RbPbIBr2 (Cmc21)

RbPbIBr2 was built from CsPbI3 (Cmcm) by replacing 66.7% of the I by Br in an ordered pattern, then replacing Cs by Rb.

How was it computed?
VASP relaxed the cell in HSE06, with PBE PAW potentials (Br, Rb_sv, I_GW, Pb_d), a 450 eV cutoff, Gaussian smearing of 0.02 eV, 25% exact exchange screened at 0.2 1/Å, and energies, forces and stresses corrected to twice the k-points along each axis by r2SCAN's change. A copy was also relaxed with r2SCAN (VASP) and the machine-learned potential PET-OMat-S.

Computing times, on virtual CPUs of a shared Intel Xeon server
Method | k-points | One run
HSE06 (VASP) | 3×3×1 | 5.8 min on 4 CPUs
r2SCAN (VASP) | 6×6×2 | 4.1 min on 4 CPUs
revTPSS (VASP) | 6×6×2 | 13 min on 2 CPUs
PBE0 (VASP) | 3×3×1 | 3 min on 4 CPUs
PET-OMat-S | n/a | under 1 s on 1 CPU
One run is the wall time to compute the 10-atom cell from scratch, at fixed geometry with those k-points, plus any analysis of its bands, orbitals and charges, which differs between methods. Semilocal runs correct the energies, forces and stresses of HSE06 (VASP) for a coarse k-mesh, and a single run's time leaves them out.

Spin-orbit coupling is left out of the properties listed below, though the crystal holds I and Pb. The formation energy's elemental references include the Br2 molecule and the I2 molecule. The HSE06 k-mesh is coarse, which can put its gap about 0.1 eV off.

Where are the atoms?
The crystal is orthorhombic (Cmc21). Its primitive cell in extended XYZ format, in Å:
10
Lattice="2.3004 -7.7416 0 2.3004 7.7416 0 0 0 11.2752" pbc="T T T"
Br 2.3 6.618 2.876
Br 2.3 -6.618 8.514
Br 2.3 -2.178 6.228
Br 2.3 2.178 0.59
I 2.3 1.988 5
I 2.3 -1.988 10.637
Rb 2.3 -3.689 2.771
Rb 2.3 3.689 8.409
Pb 2.3 -7.55 0.038
Pb 2.3 7.55 5.676

What is known of its stability?
At 0 K, PET-OMat-S finds no imaginary vibration in a supercell of 40 atoms.

What does the calculation predict?
Property | HSE06 | r2SCAN | PET-OMat-S
Band gap (eV) | 3.54 | 3.15 | n/a
Formation energy (eV/atom) | −1.350 | −1.491 | −1.328
Volume per atom (Å³) | 40.16 | 39.35 | 41.01
Bulk modulus (GPa) | n/a | n/a | 14
Harmonic-mean electron mass (m_e) | n/a | 0.535 | n/a

In HSE06 the gap is indirect.